Relaxed structures: AlN

Films of AlN with (10-10) faces were cut to different thicknesses. Each has the bulk's composition, and bare surfaces. The in-plane lattice was held at the bulk's, and all atoms relaxed.

The (10-10) surface of AlN (P63mc), 5.4 Å film, relaxed in LDA (VASP):
8
Lattice="3.0947 0 0 0 4.9522 0 0 0 16.5708" pbc="T T F"
N 1.547 1.846 6.55
Al 1.547 0.101 6.806
Al 0 2.454 7.243
N 0 4.315 7.388
N 0 1.839 9.182
Al 0 4.93 9.328
Al 1.547 2.577 9.765
N 1.547 4.322 10.021

The (10-10) surface of AlN (P63mc), 8.0 Å film, relaxed in LDA (VASP):
12
Lattice="3.0947 0 0 0 4.9522 0 0 0 19.249" pbc="T T F"
N 1.547 1.857 6.55
Al 1.547 0.109 6.758
Al 0 2.439 7.306
N 0 4.325 7.392
N 0 1.876 9.179
Al 0 4.944 9.233
Al 1.547 2.468 10.016
N 1.547 4.352 10.07
N 1.547 1.849 11.857
Al 1.547 4.915 11.943
Al 0 2.585 12.491
N 0 4.333 12.699

The (10-10) surface of AlN (P63mc), 10.7 Å film, relaxed in LDA (VASP):
16
Lattice="3.0947 0 0 0 4.9522 0 0 0 21.9271" pbc="T T F"
N 1.547 1.859 6.548
Al 1.547 0.11 6.749
Al 0 2.437 7.314
N 0 4.326 7.39
Al 0 0.002 9.219
N 0 1.883 9.18
Al 1.547 2.46 10.05
N 1.547 4.355 10.072
N 1.547 1.879 11.855
Al 1.547 4.936 11.877
Al 0 2.478 12.708
N 0 4.359 12.748
N 0 1.85 14.537
Al 0 4.913 14.614
Al 1.547 2.586 15.178
N 1.547 4.335 15.379
